Crystal record: FePdNi3 (Cmcm)

FePdNi3 was built from FeCoNi3 (Cmcm) by replacing Co by Pd.

How was it computed?
The geometry is from PBEsol (Quantum ESPRESSO, 45 Ry cutoff) under symmetry constraints. Values from the machine-learned potential PET-OMat-S follow a separate relaxation.

Computing times, on virtual CPUs of a shared Intel Xeon server
Method | k-points | One run
PBEsol (Quantum ESPRESSO) | 9×8×8 | 7.1 min on 16 CPUs
PET-OMat-S | n/a | 1.4 s on 1 CPU
One run is the wall time to compute the 10-atom cell from scratch, at fixed geometry with those k-points, plus any analysis of its bands, orbitals and charges, which differs between methods.

The density of states is a broadened average over interpolated bands, and can be 20% or more from the value at the Fermi level itself. The spins were started parallel, and another order may lie lower.

Where are the atoms?
data_FePdNi3
_symmetry_space_group_name_H-M 'Cmcm'
_symmetry_Int_Tables_number 63
_cell_length_a 3.569
_cell_length_b 17.865
_cell_length_c 3.605
_cell_angle_alpha 90
_cell_angle_beta 90
_cell_angle_gamma 90
loop_
_atom_site_label
_atom_site_fract_x
_atom_site_fract_y
_atom_site_fract_z
Fe1 0 0.1564 0.25
Pd1 0 0.0552 0.75
Ni1 0 0.3454 0.25
Ni2 0 0.5546 0.25
Ni3 0 0.7499 0.25

What is known of its stability?
At 0 K, PET-OMat-S finds no imaginary vibration in a supercell of 40 atoms.

What does the calculation predict?
Property | PBEsol | PET-OMat-S
Formation energy (eV/atom) | −0.046 | −0.048
Spin moment per atom (μB) | 1.03 | n/a
Volume per atom (Å³) | 11.49 | 11.95
Bulk modulus (GPa) | n/a | 174
Density of states at E_F (states/eV per atom) | 0.93 | n/a

It has no band gap in PBEsol, and the states at the Fermi level are mainly Ni d.